Computed properties of Tl2PuCl6 (P-3m1)

Tl2PuCl6 was built from Cs2PuCl6 (P-3m1) by replacing Cs by Tl.

How was it computed?
Structure relaxed by PBEsol in our DFT code. Relaxed separately: the hybrid HSE06 (our DFT code).

Computing times, on virtual CPUs of a shared AMD EPYC server
Method | k-points | One run
PBEsol (our DFT code) | 4×4×4 | 40 s on 1 CPU
r2SCAN (our DFT code) | 4×4×4 | 92 s on 4 CPUs
HLE17 (VASP) | 4×4×4 | not given
HISS (our DFT code) | 3×3×3 | 2.4 min on 8 CPUs
HSE06 (our DFT code) | 3×3×3 | 2.1 min on 8 CPUs
One run is the wall time to compute the 9-atom cell from scratch, at fixed geometry with those k-points, plus any analysis of its bands, orbitals and charges, which differs between methods. Semilocal runs correct the energies, forces and stresses of HISS (our DFT code) and HSE06 (our DFT code) for a coarse k-mesh, and a single run's time leaves them out.

A machine-learned potential finds that this structure, once disturbed, distorts and gains at least 19 meV per atom. Spin-orbit coupling is left out of the properties listed below, though the crystal holds Tl. In compounds of U, Np and Pu the orbital moment opposes the spin and is usually the larger, so a spin moment doesn't compare with a measured moment. Spin-orbit coupling is strong in a 5f shell, and a method leaves it out unless its name or settings say otherwise. Spin-orbit coupling splits 5f bands by about 1 eV, so the gaps, masses and densities of states of a method without it are rough. Energies that count from Pu use its fcc form with parallel spins, and not the stable α phase. PBEsol: Without a Hubbard U, the 5f levels lie too near the Fermi level, and PBEsol's volumes for magnetic 5f compounds are typically 4 to 5% below the measured ones. HSE06: A partly filled 5f shell can settle in one of several states, which need not be the lowest, nor the same in every cell. The HSE06 k-mesh is coarse, which can put its gap about 0.05 eV off. Bulk Tl2PuCl6 was computed with parallel spins. At its relaxed geometry under PBEsol, the lower of two antiparallel starts ends within 15 meV per magnetic atom, so the true order is left open.

Where are the atoms?
The crystal is trigonal (P-3m1). Its primitive cell in extended XYZ format, in Å:
9
Lattice="7.1633 0 0 -3.5817 6.2036 0 0 0 5.7733" pbc="T T T"
Cl 5.305 1.073 4.369
Cl 1.724 5.131 1.404
Cl 1.858 1.073 4.369
Cl 0 2.145 1.404
Cl -1.724 5.131 1.404
Cl 3.582 4.058 4.369
Tl 3.582 2.068 1.167
Tl 0 4.136 4.606
Pu 0 0 0

What does the calculation predict?
Method | Band gap (eV) | Formation energy (eV/atom) | Spin moment per atom (μB) | Volume per atom (Å³)
PBEsol | 0.31 | −1.459 | 0.44 | 28.51
HSE06 | 2.96 | n/a | 0.44 | 32.58

In PBEsol the valence edge is mainly Pu f; the conduction edge is mainly Pu f. The hybrid HISS in our DFT code disagrees on the band gap, giving 3.80 eV.

What is known of its stability?
At 0 K, PBEsol finds it unstable, with imaginary vibration at the zone centre (down to 50i cm⁻¹).